Crystal record: Zr2CoAu (P4/mmm)

This crystal was built from Hf2CoAu (P4/mmm) by replacing Hf by Zr.

How was it computed?
Structure relaxed by PBEsol in the program VASP. Relaxed separately: the hybrid HSE06 (our DFT code), the machine-learned potential MACE-MPA-0 and r2SCAN (our DFT code).

Computing times, on virtual CPUs of a shared AMD EPYC server
Method | k-points | One run
PBEsol (VASP) | 12×12×5 | not given
v2-sregTM (VASP) | 12×12×5 | not given
r2SCAN (our DFT code) | 12×12×5 | 21 s on 1 CPU
HSE06 (our DFT code) | 10×10×4 | 78 s on 2 CPUs
RPA@r2SCAN (VASP) | n/a | not given
MACE-MPA-0 | n/a | under 1 s on 1 CPU
PBEsol+DMFT (w2dynamics) | 18×18×8 | not given
One run is the wall time to compute the 4-atom cell from scratch, at fixed geometry with those k-points, plus any analysis of its bands, orbitals and charges, which differs between methods. The RPA's time for a cell covers about twenty starts of its program, on the primitive cell and several k-meshes, which count as one run. DMFT's k-points and times are for primitive cells, which can have fewer atoms, and one run covers its bands and all the iterations of its loop.

A machine-learned potential finds that this structure, once disturbed, distorts and gains at least 129 meV per atom. The properties listed below are for a state with no moment on Co. Bulk Zr2CoAu was computed without spin, since parallel spins gain little or nothing in it. At its relaxed geometry under PBEsol, an antiparallel start keeps its moments and ends about 10 meV per magnetic atom lower, which may be the k-mesh's error, so whether it is magnetic is left open. The Fermi velocity is from interpolated bands, which at times puts it 10 to 20% too low. HSE06 tends to make a metal's bands too wide and its moments too large, so a GGA is often nearer to measurement. The density of states is a broadened average over interpolated bands, and can be 20% or more from the value at the Fermi level itself.

Where are the atoms?
The crystal is tetragonal (P4/mmm). Its primitive cell in fractional coordinates:
a, b, c = 3.113, 3.113, 7.152 Å; α, β, γ = 90°, 90°, 90°
Co 0.5 0.5 0
Zr 0 0 0.2215
Zr 0 0 0.7785
Au 0.5 0.5 0.5

What is known of its stability?
At 0 K, PBEsol in our DFT code finds almost no stiffness against one strain, though LDA in our DFT code finds no imaginary vibration at the zone centre. The RPA's numerical error is about 5 meV per atom in a crystal with a clear gap and 15 in one without, or at times three times that, so it doesn't resolve smaller differences. Its formation energies count from magnetic elements whose own energies can be 0.1 to 0.2 eV per atom off. In RPA@r2SCAN (VASP), at the PBEsol geometry and so with some strain energy, this crystal's formation energy from the elements is −0.338 eV/atom.

What does the calculation predict?
Property | PBEsol | HSE06 | MACE-MPA-0 | r2SCAN
Formation energy (eV/atom) | −0.405 | −0.174 | −0.363 | −0.321
Volume per atom (Å³) | 17.33 | 17.68 | 18.20 | 17.79
Bulk modulus (GPa) | n/a | n/a | 127 | n/a
Density of states at E_F (states/eV per atom) | 1.04 | 0.81 | n/a | 0.98
Highest phonon at Γ (cm⁻¹) | n/a | n/a | 177 | 204
Mean Fermi velocity (10⁵ m/s) | 3.5 | 4.2 | n/a | 3.5

It has no band gap in PBEsol, and the states at the Fermi level are mainly Zr d and Co d. It has none in HSE06 either. Dynamical mean-field theory (PBEsol+DMFT in w2dynamics; U = 7.3 eV and J = 0.88 eV on Co d) describes the paramagnet at 600 K. Such results depend on U and J. The paramagnet is a Fermi liquid. It has a mass enhancement of 1.3 and no large unscreened d moment.